Relaxed structures: Al

In pure Al, a fraction x of the Al atoms was replaced by Co. Every composition used one cell of 4 atoms, and the atoms and the lattice relaxed.

Al3Co (Pm-3m), relaxed in LDA (VASP):
{"group": "Pm-3m", "cell": {"a": 3.732}, "sites": [["Al", "3c", 0, 0.5, 0.5], ["Co", "1a", 0, 0, 0]]}

AlCo (P4/mmm), relaxed in LDA (VASP):
{"group": "P4/mmm", "cell": {"a": 2.798, "c": 2.8}, "sites": [["Al", "1d", 0.5, 0.5, 0.5], ["Co", "1a", 0, 0, 0]]}

AlCo3 (Pm-3m), spin-polarized, relaxed in LDA (VASP):
{"group": "Pm-3m", "cell": {"a": 3.463}, "sites": [["Al", "1b", 0.5, 0.5, 0.5], ["Co", "3d", 0, 0, 0.5]]}
